Relaxed structures from a DFT study of As on O's site in BaTiO3 (R3m)

They can include metastable forms and reference structures, such as a clean host or a free molecule. Learned potentials proposed many of the starting structures, and made any amorphous part.

A periodic cell (AsBa26O77Ti26, charge +5), relaxed in r2SCAN:
130
Lattice="-2.8399 11.4772 -4.6628 -8.5196 -1.6396 -9.3255 -5.6797 6.5584 9.3255" pbc="T T T"
O -9.923 4.147 -11.545
O -9.958 9.047 -11.503
Ti -11.341 9.763 -10.49
O -9.947 5.836 -9.261
Ba -8.471 8.247 -9.281
O -11.365 8.213 -9.212
O -12.817 10.702 -9.194
O -9.921 10.675 -9.196
O -7.12 10.685 -9.206
O -14.248 13.141 -9.133
O -9.158 3.256 -8.651
Ti -11.303 6.615 -8.265
Ti -8.522 11.474 -8.22
Ti -8.358 1.356 -8.14
As -10.214 3.046 -7.232
Ba -5.696 9.84 -6.96
O -8.498 0.021 -6.856
O -7.124 2.468 -6.918
O -10.927 4.665 -6.937
O -5.642 4.875 -6.874
O -9.921 7.41 -6.88
O -7.113 7.479 -6.857
Ba -11.366 9.842 -6.937
O -8.537 9.845 -6.869
O -12.783 12.311 -6.86
O -9.986 12.314 -6.862
Ba -8.269 5.19 -6.846
O -12.773 7.325 -6.84
Ti -5.667 3.258 -5.899
Ti -8.535 8.281 -5.868
Ti -11.4 13.1 -5.885
Ti -11.473 3.315 -5.188
O -5.702 1.619 -4.553
O -4.261 4.099 -4.583
Ba -11.349 6.627 -4.602
Ba -5.669 6.584 -4.645
Ba -2.87 11.41 -4.627
Ba -14.216 11.464 -4.619
Ba -8.554 11.469 -4.626
Ba -8.479 1.616 -4.539
O -7.182 4.123 -4.539
O -8.555 6.526 -4.506
O -12.778 9.037 -4.522
O -7.118 9.042 -4.538
O -4.319 9.029 -4.544
O -9.988 9.052 -4.542
O -5.697 11.447 -4.544
O -11.402 11.457 -4.504
O -9.948 13.927 -4.542
O -15.608 13.96 -4.512
O -12.822 13.967 -4.518
O -10.011 4.088 -4.417
Ti -2.858 4.918 -3.648
Ti -5.719 9.835 -3.577
Ti -8.458 4.98 -3.454
Ti -11.396 9.844 -3.539
Ti -14.205 14.781 -3.535
Ba -5.726 3.272 -2.352
O -2.847 3.211 -2.259
O -4.409 5.802 -2.323
Ba -14.243 8.229 -2.296
Ba -8.559 8.235 -2.301
Ba -2.883 8.201 -2.35
Ba -5.703 12.983 -2.259
Ba -11.373 13.11 -2.285
O -4.237 0.831 -2.208
O -8.534 3.25 -2.181
O -12.764 5.744 -2.222
O -9.969 5.747 -2.195
O -7.148 5.759 -2.217
O -11.364 8.175 -2.214
O -5.727 8.197 -2.21
O -9.917 10.707 -2.199
O -7.135 10.678 -2.203
O -4.203 10.677 -2.192
O -14.194 13.135 -2.225
O -8.472 13.157 -2.214
O -12.701 15.602 -2.2
Ba -11.374 3.269 -2.092
O -12.867 10.643 -2.096
Ti -11.357 6.548 -1.26
Ti -2.95 1.662 -1.168
Ti -5.765 6.63 -1.237
Ti -8.525 11.474 -1.221
Ti -14.252 11.624 -1.247
Ba -3.116 4.962 -0.365
Ba -8.541 4.929 0.049
Ba -5.694 9.816 0.037
Ba -11.33 9.863 0.031
O -4.287 2.453 0.069
O -5.716 4.863 0.143
O -12.766 7.41 0.056
O -9.909 7.397 0.128
O -7.11 7.387 0.1
O -4.212 7.4 0.137
O -8.528 9.818 0.117
O -12.775 12.3 0.141
O -9.958 12.323 0.106
O -7.077 12.32 0.141
O -11.34 14.732 0.109
Ba -8.571 14.713 0.09
O -1.377 2.454 0.225
O -11.383 4.913 0.151
Ti -5.791 3.206 1.061
Ti -8.541 8.194 1.099
Ti -11.317 13.144 1.092
Ti -5.687 12.97 1.218
O -3.435 4.122 2.25
Ba -5.68 6.565 2.341
Ba -8.526 11.454 2.348
Ba -11.284 6.529 2.398
O -8.471 6.527 2.448
O -9.973 9.008 2.442
O -7.048 9.021 2.447
O -5.665 11.457 2.424
O -9.92 13.949 2.418
O -7.005 4.111 2.472
O -7.134 13.945 2.473
O -8.523 16.378 2.451
Ti -8.471 4.931 3.445
Ti -8.528 14.744 3.429
Ti -5.677 9.758 3.469
Ba -8.546 8.203 4.689
O -7.137 10.677 4.749
O -8.54 13.093 4.746
O -7.083 5.769 4.806
O -4.375 5.778 4.763
O -5.699 8.206 4.799
Ti -5.846 6.647 5.917
O -7.095 7.383 7.121

A periodic cell (AsBa12O35Ti12, charge +4, atomic moments summing to 0.7 μB), relaxed in r2SCAN:
60
Lattice="-5.6797 6.5584 -4.6628 2.8399 8.198 4.6628 5.6797 6.5584 -4.6628" pbc="T T T"
O -2.826 9.811 -6.959
O -1.417 12.282 -6.963
O 1.378 12.325 -7.013
O 0.061 14.776 -6.958
O 2.829 9.783 -6.864
Ti -0.085 13.285 -5.86
Ba 2.675 11.626 -4.867
Ba 5.636 6.582 -4.66
O -4.199 8.983 -4.69
Ba -2.756 11.538 -4.673
O -2.848 6.545 -4.608
O 2.83 6.522 -4.582
Ba -0.034 6.625 -4.615
O -1.406 9.042 -4.596
O 1.374 8.972 -4.611
O 0.018 11.425 -4.558
O 4.21 13.904 -4.567
O 1.406 13.964 -4.622
Ba 0.042 16.403 -4.616
O 2.854 16.351 -4.588
O 4.121 9.381 -4.053
Ti -0.069 9.798 -3.647
Ti 2.82 14.774 -3.592
Ti -2.992 5.074 -3.514
As 3.838 10.295 -2.541
O 2.072 10.551 -2.383
Ba -0.023 13.16 -2.379
Ba 2.822 18.062 -2.356
Ba -0.04 3.299 -2.253
O -1.451 5.755 -2.276
Ba -2.779 8.218 -2.29
O -4.205 10.652 -2.287
Ba 5.704 13.167 -2.317
O -1.372 15.572 -2.28
O 1.423 15.586 -2.287
O 4.267 15.577 -2.282
O 1.299 5.675 -2.218
Ba 2.612 7.835 -2.245
O -0.02 8.162 -2.217
O -1.338 10.685 -2.235
O -2.806 13.075 -2.247
O 2.806 13.118 -2.162
Ti 0.021 16.38 -1.337
Ti -0.088 6.515 -1.207
Ti -2.701 11.55 -1.211
Ti 5.503 16.39 -1.245
Ti 2.717 11.806 -0.842
O 4.272 7.402 -0.021
Ba -0.025 9.815 0.029
O 7.062 12.3 0.044
O 0.067 4.882 0.102
O 1.445 7.421 0.146
O 2.829 9.881 0.131
O -1.441 12.315 0.054
O 1.311 12.317 0.105
O 4.237 12.293 0.077
Ti 0.437 3.325 1.073
Ti 5.781 13.096 1.113
Ti 2.743 8.316 1.158
O 1.435 9.053 2.461

A periodic cell (AsBa12O35Ti12, charge +5), relaxed in HSE06:
60
Lattice="-5.6797 6.5584 -4.6628 2.8399 8.198 4.6628 5.6797 6.5584 -4.6628" pbc="T T T"
O 1.337 12.314 -7.072
O -2.828 9.761 -6.896
O 2.786 9.778 -6.93
O -1.413 12.316 -6.888
O 0.049 14.737 -6.9
Ti -0.128 13.107 -5.886
Ba 2.568 11.589 -5.04
O 1.319 9.018 -4.656
O -2.847 6.496 -4.606
O -1.418 9.022 -4.587
O -0.038 11.466 -4.623
O -1.412 13.96 -4.623
O 1.482 13.967 -4.583
Ba 0.063 16.392 -4.613
O 2.871 16.388 -4.624
O 2.757 6.506 -4.472
O 4.083 9.462 -3.97
O 5.298 11.479 -4.045
Ti -0.067 9.76 -3.724
Ti 2.882 14.815 -3.716
Ti 6.025 9.659 -3.376
As 3.975 10.915 -2.761
Ba -2.772 8.16 -2.351
O 2.146 10.574 -2.359
O 3.311 12.626 -2.403
Ba 0.089 13.104 -2.394
Ba 2.78 18.02 -2.41
O -1.42 5.767 -2.273
Ba 2.72 8.021 -2.264
O 0.005 8.189 -2.291
O -4.143 10.604 -2.273
O -2.75 13.078 -2.271
O -1.356 15.541 -2.255
O 1.437 15.525 -2.258
O 4.268 15.544 -2.287
O -1.326 10.692 -2.24
Ba 5.868 13.279 -2.23
Ba -0.07 3.299 -2.127
O 1.285 5.704 -2.025
Ti 0.023 16.342 -1.352
Ti -0.112 6.636 -1.297
Ti -2.654 11.471 -1.292
Ti 5.514 16.407 -1.312
Ti 2.766 11.495 -0.67
O 1.376 2.446 0.033
Ba 2.834 4.925 -0.015
O -1.432 7.464 -0.004
Ba 0.02 9.801 0.035
O -1.426 12.295 0.026
O 1.354 12.299 0.029
Ba 8.464 14.734 -0.019
Ba 2.834 14.753 -0.005
O 6.994 12.343 0.113
O 1.504 7.472 0.201
O 2.854 9.876 0.213
O 4.19 12.3 0.21
Ti 2.907 8.131 1.134
Ti 5.705 13.105 1.108
Ti -0.171 13.215 1.057
O 1.381 9.125 2.605

A periodic cell (AsBa12O35Ti12, charge +4, net moment 1 μB), relaxed in HSE06:
60
Lattice="-5.6797 6.5584 -4.6628 2.8399 8.198 4.6628 5.6797 6.5584 -4.6628" pbc="T T T"
O 1.368 12.367 -6.953
O 2.794 9.803 -6.942
Ba 0.062 9.886 -6.927
O -2.813 9.773 -6.832
Ti -2.603 8.279 -5.686
Ti 0.021 13.048 -5.605
O 4.263 9.007 -4.763
O -4.185 8.929 -4.664
Ba 2.814 11.521 -4.652
O 1.329 13.922 -4.651
O 2.843 6.469 -4.588
O -2.861 6.552 -4.56
Ba 0.071 6.585 -4.622
O -1.413 9.038 -4.566
O 1.36 9.066 -4.557
Ba -2.78 11.525 -4.611
O -0.023 11.532 -4.62
O 4.197 13.943 -4.575
O 1.399 18.819 -4.561
O 2.829 16.322 -4.521
Ba 0.233 16.362 -4.127
Ti 3.006 4.977 -3.507
Ti 3.01 14.799 -3.488
Ti -2.851 5.153 -3.381
Ti 0.139 9.778 -3.408
O 4.209 5.722 -2.312
O -1.517 5.761 -2.314
O 1.326 5.753 -2.311
Ba 2.714 8.035 -2.349
O -0.048 8.223 -2.298
O 5.37 8.48 -2.299
O 1.405 10.63 -2.299
O 6.482 10.663 -2.322
O 2.853 12.989 -2.285
Ba -0.006 13.156 -2.256
Ba 5.732 13.252 -2.303
O 4.244 15.554 -2.275
Ba -2.854 8.271 -2.218
O -1.578 10.676 -2.22
O -2.919 13.041 -2.235
O 1.437 15.527 -2.123
As 4.844 10.126 -1.941
Ti 5.738 16.458 -1.332
Ti 0.107 6.58 -1.189
Ti -2.678 11.632 -1.068
Ti 2.678 11.675 -1.016
O -0.042 4.883 -0.136
O 4.21 12.17 -0.056
O 1.329 7.31 -0.035
O 4.226 7.354 0.035
O 2.8 9.753 0.012
Ba 0.006 9.851 -0.004
O -1.45 12.319 0.034
O 1.397 12.322 0.045
Ba -2.835 14.75 -0.008
Ti 0.079 3.239 0.556
Ti 2.951 8.286 1.122
Ba 2.905 11.486 2.166
O 4.146 8.938 2.312
O 1.341 9.048 2.342

A periodic cell (AsBa12O35Ti12, charge +3), relaxed in HSE06:
60
Lattice="-5.6797 6.5584 -4.6628 2.8399 8.198 4.6628 5.6797 6.5584 -4.6628" pbc="T T T"
O 1.32 12.344 -7.029
O -2.793 9.711 -6.869
O -1.409 12.287 -6.894
O 1.417 17.206 -6.875
Ti -0.051 13.165 -5.932
Ba 2.693 11.477 -5.105
Ba -2.799 11.41 -4.688
O -2.856 6.497 -4.598
O -1.349 8.949 -4.584
O -4.245 8.97 -4.569
O 1.413 8.98 -4.586
O 0.023 11.378 -4.572
O -1.411 13.906 -4.578
O 1.472 13.903 -4.618
O 4.259 13.919 -4.593
Ba 0.066 16.349 -4.614
O 2.866 16.313 -4.597
O 2.818 6.444 -4.535
O 4.337 9.017 -4.524
Ti -0.01 9.719 -3.682
Ti 5.802 9.758 -3.657
Ti 2.885 14.709 -3.67
As 3.555 11.174 -2.496
Ba -2.801 8.166 -2.366
Ba 0.09 13.009 -2.374
Ba 2.823 17.972 -2.367
O -1.349 5.766 -2.271
Ba 2.79 8.063 -2.338
O 3.042 12.895 -2.27
O -2.806 13.052 -2.259
Ba 5.817 13.18 -2.328
O 1.437 15.47 -2.267
O 4.3 15.524 -2.256
O 5.647 17.92 -2.285
O 1.411 5.745 -2.179
O 0.047 8.178 -2.238
O 5.617 8.209 -2.199
O -1.43 10.645 -2.23
O 1.851 10.647 -2.169
O -1.342 15.501 -2.229
Ba -0.007 3.243 -2.091
Ti -0.002 6.51 -1.282
Ti -2.802 11.392 -1.293
Ti 0.039 16.281 -1.326
Ti 5.649 16.36 -1.299
Ti 2.764 11.426 -0.384
Ba -0.023 9.751 0.008
Ba 2.867 14.727 -0.004
Ba 8.489 14.737 -0.023
O 0.068 4.848 0.106
O 1.519 7.399 0.14
O -1.455 12.289 0.053
O 1.264 12.326 0.131
O 7.031 12.281 0.109
O 2.871 9.787 0.299
O 4.224 12.263 0.308
Ti -0.177 13.161 1.011
Ti 5.772 13.118 1.139
Ti 2.891 8.011 1.161
O 1.387 8.982 2.486

A periodic cell (AsBa12O35Ti12, charge +2, net moment 1 μB), relaxed in HSE06:
60
Lattice="-5.6797 6.5584 -4.6628 2.8399 8.198 4.6628 5.6797 6.5584 -4.6628" pbc="T T T"
O 1.435 12.244 -6.955
O 0.122 14.577 -7.035
O -2.806 9.812 -6.946
O 2.889 9.827 -6.87
O -1.394 12.28 -6.899
Ti -0.161 13.063 -5.85
Ti 2.723 8.36 -5.803
Ba 2.704 11.57 -4.76
O 4.394 8.825 -4.671
O -4.107 9.021 -4.702
O -1.355 13.951 -4.724
O -2.827 6.541 -4.566
Ba -0.015 6.62 -4.647
O -1.31 9.079 -4.563
O 1.51 9.072 -4.586
O -0.008 11.49 -4.603
O 1.503 13.994 -4.565
Ba 0.061 16.314 -4.577
O 2.884 16.475 -4.624
O 2.843 6.509 -4.517
O 4.28 13.997 -4.547
O 5.342 11.286 -3.999
Ti 5.8 9.334 -3.665
Ti -2.987 5.027 -3.53
Ti -0.115 9.943 -3.527
Ti 2.824 14.634 -3.472
As 4.491 10.829 -2.452
Ba -0.016 3.306 -2.347
Ba 2.769 8.135 -2.305
Ba -2.806 8.158 -2.286
O 0.021 8.221 -2.263
O -1.375 10.681 -2.293
Ba -0.066 13.154 -2.329
Ba 5.761 13.414 -2.265
O -1.326 15.61 -2.313
O 1.446 15.64 -2.269
Ba 2.808 18.035 -2.339
O -1.37 5.799 -2.158
O -4.098 10.582 -2.239
O 1.426 10.785 -2.238
O 2.789 13.262 -2.237
O 4.344 15.662 -2.202
O 1.338 5.743 -2.112
Ti -0.032 6.712 -1.28
Ti 0.006 16.412 -1.327
Ti -2.9 11.313 -1.153
Ti 2.545 11.569 -1.017
O 2.928 9.973 -0.107
Ba -2.868 14.592 -0.071
Ba 2.772 4.929 0.039
O 7.066 12.3 0.013
O 1.457 7.428 0.057
Ba -0.053 9.87 0.07
O -1.362 12.339 0.081
O 1.394 12.354 0.131
O 4.254 12.394 0.132
Ti 5.645 13.086 1.047
Ti 2.758 8.159 1.192
O 2.868 6.641 2.272
O 1.554 9.05 2.261

A periodic cell (AsBa12O35Ti12, charge +1), relaxed in HSE06:
60
Lattice="-5.6797 6.5584 -4.6628 2.8399 8.198 4.6628 5.6797 6.5584 -4.6628" pbc="T T T"
Ba -0.019 9.845 -6.989
O 1.437 12.25 -6.96
O 0.106 14.596 -7.036
O -2.789 9.819 -6.933
O 2.88 9.812 -6.881
O -1.388 12.293 -6.895
Ti -0.145 13.088 -5.863
Ti 2.725 8.335 -5.804
O 4.4 8.8 -4.73
O -4.123 9.026 -4.701
Ba 2.729 11.544 -4.737
O -1.343 13.956 -4.717
O -2.833 6.542 -4.567
Ba -0.015 6.611 -4.644
O -1.321 9.07 -4.563
O 1.518 9.058 -4.594
O -0.011 11.487 -4.6
O 1.504 13.995 -4.574
Ba 0.084 16.334 -4.573
O 2.896 16.467 -4.607
O 2.852 6.525 -4.521
O 4.271 13.997 -4.548
O 5.339 11.303 -4.023
Ti 5.758 9.392 -3.68
Ti -2.968 5.017 -3.533
Ti -0.121 9.963 -3.51
Ti 2.825 14.639 -3.477
As 4.448 10.802 -2.39
Ba 2.761 8.147 -2.312
Ba -2.815 8.162 -2.301
O 0.012 8.201 -2.255
O -4.028 10.587 -2.255
O -1.37 10.683 -2.287
Ba -0.061 13.176 -2.336
Ba 5.774 13.363 -2.267
O -1.323 15.62 -2.311
O -1.381 5.793 -2.165
O 1.311 10.777 -2.222
O 2.781 13.244 -2.249
O 1.453 15.638 -2.248
O 4.338 15.634 -2.209
O 1.335 5.738 -2.092
Ti -0.038 6.695 -1.269
Ti 0.007 16.426 -1.312
Ti -2.889 11.322 -1.146
Ti 2.534 11.541 -1.078
O 2.936 9.974 -0.131
Ba -2.864 14.605 -0.065
Ba 2.774 4.928 0.041
O 7.074 12.303 0.019
O 1.462 7.42 0.058
Ba -0.043 9.854 0.079
O -1.353 12.338 0.075
O 1.386 12.361 0.118
O 4.25 12.435 0.194
Ti 5.649 13.099 1.06
Ti 2.764 8.152 1.188
O 1.562 9.051 2.237
O 2.886 6.639 2.279
Ba 2.821 11.509 2.301

A periodic cell (AsBa12O35Ti12, net moment 1 μB), relaxed in HSE06:
60
Lattice="-5.6797 6.5584 -4.6628 2.8399 8.198 4.6628 5.6797 6.5584 -4.6628" pbc="T T T"
O 0.13 14.594 -6.974
O -2.836 9.806 -6.919
O 2.83 9.786 -6.867
O 1.436 12.245 -6.914
O -1.37 12.297 -6.9
Ti -0.063 13.167 -5.932
Ba -2.794 11.5 -4.698
Ba 2.778 11.509 -4.724
O -2.849 6.514 -4.564
O 2.853 6.511 -4.555
Ba -0.018 6.633 -4.633
O -4.108 8.969 -4.623
O -1.337 9.042 -4.553
O 4.394 9.013 -4.639
O 1.455 13.948 -4.551
O 1.449 9.047 -4.522
O 0.013 11.429 -4.544
O 4.215 13.914 -4.491
Ba 0.099 16.325 -4.511
O 2.841 16.34 -4.546
Ti 5.818 9.805 -3.791
Ti -0.022 9.869 -3.571
Ti 2.812 14.724 -3.562
Ti -2.988 4.983 -3.54
Ba -0.119 13.155 -2.365
O 1.398 5.766 -2.265
Ba 2.748 8.074 -2.334
Ba -2.809 8.19 -2.32
O -4.164 10.629 -2.294
Ba 5.726 13.23 -2.346
Ba 2.815 18.036 -2.333
O -1.388 5.781 -2.2
O 0.007 8.161 -2.191
As 4.286 10.607 -2.185
O -1.434 10.663 -2.235
O 1.356 10.76 -2.17
O -2.844 13.049 -2.223
O 2.668 13.224 -2.154
O -1.376 15.587 -2.242
O 1.403 15.623 -2.217
O 4.302 15.605 -2.195
Ti 0 6.516 -1.267
Ti -2.889 11.45 -1.292
Ti -0.02 16.399 -1.263
Ti 5.651 16.423 -1.244
Ti 2.501 11.709 -1.118
O 0.143 4.855 -0.049
O 4.259 7.416 0.031
Ba -0.076 9.821 0.017
Ba 8.476 14.722 -0.018
O 1.456 7.383 0.11
O -1.402 12.316 0.115
O 7.044 12.275 0.06
O 4.236 12.362 0.123
O 2.714 9.808 0.205
O 1.354 12.337 0.209
Ti 5.636 13.083 1.034
Ti 2.773 8.259 1.066
Ba 2.819 11.482 2.292
O 1.397 9.007 2.439

A periodic cell (AsBa12O35Ti12, charge -1), relaxed in HSE06:
60
Lattice="-5.6797 6.5584 -4.6628 2.8399 8.198 4.6628 5.6797 6.5584 -4.6628" pbc="T T T"
Ba -0.013 9.829 -6.985
O 0.122 14.605 -6.983
O -2.821 9.815 -6.907
O 2.832 9.783 -6.874
O -1.364 12.303 -6.893
O 1.431 12.253 -6.922
Ti -0.051 13.165 -5.937
O 4.4 8.948 -4.721
Ba -2.805 11.491 -4.681
Ba 2.78 11.497 -4.721
O -2.84 6.511 -4.567
O 2.867 6.53 -4.558
Ba -0.01 6.622 -4.638
O -4.119 8.96 -4.629
O -1.347 9.036 -4.551
O 0.006 11.435 -4.55
O 1.456 13.953 -4.555
O 1.444 9.056 -4.521
O 4.214 13.914 -4.489
Ba 0.101 16.344 -4.517
O 2.851 16.348 -4.544
Ti 5.756 9.79 -3.758
Ti -0.018 9.881 -3.554
Ti 2.814 14.717 -3.544
Ba -0.1 13.159 -2.358
Ba 2.755 8.108 -2.345
Ba -2.805 8.186 -2.322
O -4.095 10.613 -2.309
Ba 5.732 13.221 -2.335
O -1.385 5.772 -2.203
O 1.409 5.775 -2.235
O 0.002 8.153 -2.188
As 4.292 10.636 -2.202
O -1.424 10.659 -2.238
O 1.273 10.751 -2.167
O -2.828 13.057 -2.227
O 2.673 13.21 -2.169
O -1.371 15.593 -2.248
O 1.415 15.622 -2.208
O 4.304 15.596 -2.194
Ti 0.008 6.505 -1.256
Ti -2.876 11.439 -1.289
Ti 2.529 11.642 -1.151
Ti -0.02 16.412 -1.242
Ti 5.687 16.414 -1.241
O 0.127 4.85 -0.046
O 4.263 7.42 0.032
Ba -0.075 9.813 0.023
Ba 8.493 14.715 -0.027
O 1.462 7.381 0.11
O -1.389 12.311 0.118
O 7.048 12.28 0.06
O 2.723 9.811 0.183
O 1.358 12.328 0.2
O 4.233 12.419 0.196
Ti 2.783 8.255 1.063
Ti 5.644 13.097 1.053
Ti -0.117 13.163 1.114
Ba 2.829 11.48 2.296
O 1.404 9.004 2.403

A periodic cell (AsBa12O35Ti12, charge +5), relaxed in DD-RSH-CAM:
60
Lattice="-5.6797 6.5584 -4.6628 2.8399 8.198 4.6628 5.6797 6.5584 -4.6628" pbc="T T T"
O 1.338 12.305 -7.067
O -2.843 9.757 -6.895
O 2.758 9.788 -6.931
O -1.414 12.323 -6.893
O 0.069 14.723 -6.898
Ti -0.12 13.099 -5.909
Ba 2.581 11.581 -5.017
O 1.302 9.02 -4.657
O -2.852 6.483 -4.609
O -1.435 9.017 -4.607
O -0.037 11.458 -4.634
O -1.398 13.961 -4.633
O 1.505 13.967 -4.577
Ba 0.083 16.393 -4.61
O 2.886 16.393 -4.643
O 2.727 6.494 -4.469
O 5.301 11.456 -3.991
O 4.095 9.478 -3.922
Ti -0.098 9.758 -3.744
Ti 2.897 14.836 -3.736
Ti 6.034 9.657 -3.359
As 3.99 10.909 -2.726
Ba -2.781 8.15 -2.363
O 3.341 12.598 -2.371
Ba 0.103 13.108 -2.401
Ba 2.765 18.032 -2.426
O -1.428 5.773 -2.27
Ba 2.712 8.02 -2.278
O -0.009 8.192 -2.314
O -4.114 10.594 -2.276
O 2.181 10.568 -2.319
O -1.312 10.689 -2.26
O -2.736 13.07 -2.281
O -1.36 15.536 -2.257
O 1.427 15.539 -2.269
O 4.24 15.546 -2.309
Ba 5.882 13.297 -2.242
Ba -0.084 3.297 -2.115
O 1.262 5.716 -2.008
Ti 0.019 16.343 -1.359
Ti -0.131 6.656 -1.319
Ti -2.633 11.465 -1.313
Ti 5.471 16.419 -1.322
Ti 2.775 11.487 -0.647
O 1.366 2.446 0.036
Ba 2.826 4.932 -0.029
O -1.419 7.468 -0.012
Ba 0.038 9.799 0.034
O -1.424 12.293 0.012
O 1.357 12.293 0.038
Ba 2.826 14.748 -0.02
Ba 8.458 14.73 -0.033
O 6.973 12.351 0.113
O 1.532 7.495 0.207
O 2.866 9.879 0.241
O 4.179 12.298 0.238
Ti 2.952 8.126 1.115
Ti 5.691 13.103 1.101
Ti -0.175 13.203 1.05
O 1.334 9.16 2.652

A periodic cell (AsBa12O35Ti12, charge +4, net moment 1 μB), relaxed in DD-RSH-CAM:
60
Lattice="-5.6797 6.5584 -4.6628 2.8399 8.198 4.6628 5.6797 6.5584 -4.6628" pbc="T T T"
O 2.801 9.798 -6.938
Ba 0.07 9.891 -6.916
O 1.381 12.368 -6.949
O -2.805 9.771 -6.82
Ti -2.594 8.287 -5.668
Ti 0.024 13.061 -5.595
O 4.27 9.004 -4.779
O -4.19 8.94 -4.682
Ba 2.808 11.526 -4.651
O 1.322 13.93 -4.653
O 2.851 6.455 -4.582
O -2.862 6.567 -4.551
Ba 0.079 6.578 -4.626
O -1.416 9.045 -4.555
O 1.357 9.07 -4.552
Ba -2.767 11.529 -4.597
O -0.023 11.548 -4.625
O 4.191 13.948 -4.564
O 1.403 18.817 -4.558
O 2.833 16.327 -4.507
Ba 0.243 16.383 -4.111
Ti 3.019 4.984 -3.495
Ti 3.022 14.796 -3.471
Ti -2.854 5.163 -3.379
Ti 0.142 9.768 -3.399
Ba 2.706 8.027 -2.355
O 6.446 10.642 -2.366
O 4.205 5.715 -2.319
O -1.518 5.769 -2.319
O 1.331 5.755 -2.313
O -0.041 8.226 -2.301
O 5.376 8.449 -2.315
O 1.39 10.633 -2.307
O 2.844 12.998 -2.288
Ba -0.004 13.166 -2.251
Ba 5.736 13.244 -2.288
O 4.252 15.555 -2.272
Ba -2.848 8.281 -2.205
O -1.581 10.683 -2.198
O -2.919 13.034 -2.224
O 1.433 15.543 -2.107
As 4.846 10.071 -1.941
Ti 5.751 16.462 -1.337
Ti 0.107 6.565 -1.195
Ti -2.66 11.637 -1.043
Ti 2.669 11.671 -1.018
O -0.044 4.88 -0.163
O 4.188 12.155 -0.079
O 1.318 7.293 -0.047
O 4.219 7.357 0.026
Ba 0.005 9.849 -0.002
O 2.776 9.754 0.006
O -1.442 12.334 0.049
O 1.397 12.325 0.041
Ba -2.831 14.754 -0.016
Ti 0.081 3.248 0.533
Ti 2.943 8.282 1.115
Ba 2.911 11.485 2.15
O 4.123 8.931 2.288
O 1.336 9.044 2.337

A periodic cell (AsBa12O35Ti12, charge +2, net moment 1 μB), relaxed in DD-RSH-CAM:
60
Lattice="-5.6797 6.5584 -4.6628 2.8399 8.198 4.6628 5.6797 6.5584 -4.6628" pbc="T T T"
O 1.438 12.243 -6.958
O 0.122 14.561 -7.045
O -2.804 9.804 -6.947
O 2.888 9.824 -6.86
O -1.395 12.27 -6.903
Ti -0.165 13.052 -5.862
Ti 2.716 8.363 -5.798
Ba 2.699 11.577 -4.76
O 4.387 8.812 -4.675
O -4.116 9.009 -4.707
O -1.348 13.95 -4.734
O -2.835 6.534 -4.569
Ba -0.009 6.62 -4.645
O -1.306 9.087 -4.56
O 1.512 9.075 -4.582
O -0.01 11.491 -4.605
O 1.517 14.002 -4.559
Ba 0.076 16.306 -4.576
O 2.894 16.47 -4.62
O 2.849 6.499 -4.513
O 4.272 13.999 -4.539
O 5.342 11.248 -3.977
Ti 5.794 9.307 -3.681
Ti -2.983 5.023 -3.538
Ti -0.117 9.944 -3.525
Ti 2.821 14.639 -3.465
Ba -0.016 3.319 -2.354
As 4.488 10.82 -2.438
Ba 2.765 8.119 -2.302
Ba -2.808 8.161 -2.297
O 0.018 8.235 -2.264
O -1.372 10.69 -2.285
Ba -0.064 13.16 -2.344
Ba 5.765 13.424 -2.271
O -1.318 15.61 -2.321
O 1.441 15.644 -2.26
Ba 2.82 18.035 -2.336
O -1.376 5.819 -2.152
O -4.085 10.586 -2.229
O 1.417 10.799 -2.228
O 2.79 13.266 -2.232
O 4.35 15.662 -2.198
O 1.315 5.762 -2.098
Ti -0.04 6.733 -1.279
Ti -0.004 16.411 -1.331
Ti -2.887 11.302 -1.151
Ti 2.537 11.576 -1.015
O 2.925 9.989 -0.111
Ba -2.869 14.587 -0.083
Ba 2.769 4.927 0.03
O 7.065 12.301 0.019
O 1.454 7.434 0.057
Ba -0.043 9.869 0.082
O -1.359 12.344 0.078
O 1.384 12.365 0.131
O 4.258 12.393 0.138
Ti 5.655 13.078 1.039
Ti 2.758 8.158 1.187
O 2.873 6.644 2.26
O 1.561 9.05 2.253

A periodic cell (AsBa12O35Ti12, charge +1), relaxed in DD-RSH-CAM:
60
Lattice="-5.6797 6.5584 -4.6628 2.8399 8.198 4.6628 5.6797 6.5584 -4.6628" pbc="T T T"
Ba -0.015 9.838 -6.984
O 1.437 12.241 -6.962
O 0.11 14.573 -7.049
O -2.789 9.816 -6.929
O 2.88 9.807 -6.875
O -1.389 12.282 -6.896
Ti -0.147 13.075 -5.873
Ti 2.722 8.342 -5.794
O 4.395 8.786 -4.737
O -4.134 9.017 -4.7
Ba 2.736 11.547 -4.737
O -1.34 13.954 -4.729
O -2.836 6.537 -4.564
Ba -0.01 6.612 -4.647
O -1.318 9.084 -4.553
O 1.515 9.061 -4.594
O -0.011 11.486 -4.602
O 1.519 14.005 -4.564
Ba 0.084 16.334 -4.58
O 2.901 16.465 -4.601
O 2.859 6.514 -4.521
O 4.272 13.999 -4.542
O 5.337 11.264 -4.008
Ti 5.741 9.364 -3.686
Ti -2.964 5.016 -3.542
Ti -0.125 9.969 -3.502
Ti 2.829 14.643 -3.47
As 4.451 10.787 -2.387
Ba 2.765 8.138 -2.316
Ba -2.822 8.163 -2.306
O 0.01 8.215 -2.257
O -1.372 10.689 -2.284
Ba -0.064 13.178 -2.343
Ba 5.766 13.355 -2.273
O -1.313 15.625 -2.317
O -1.383 5.808 -2.166
O -4.01 10.595 -2.239
O 1.305 10.789 -2.222
O 2.774 13.251 -2.247
O 1.447 15.643 -2.243
O 4.348 15.637 -2.201
O 1.311 5.753 -2.074
Ti -0.046 6.715 -1.273
Ti 0 16.43 -1.311
Ti -2.87 11.312 -1.14
Ti 2.524 11.544 -1.088
O 2.917 9.991 -0.141
Ba -2.855 14.608 -0.079
Ba 2.765 4.926 0.042
O 7.08 12.308 0.026
O 1.461 7.432 0.056
Ba -0.044 9.862 0.086
O -1.354 12.343 0.079
O 1.387 12.366 0.115
O 4.259 12.442 0.21
Ti 5.666 13.092 1.054
Ti 2.763 8.153 1.184
O 1.569 9.042 2.225
O 2.885 6.649 2.266
Ba 2.82 11.508 2.292
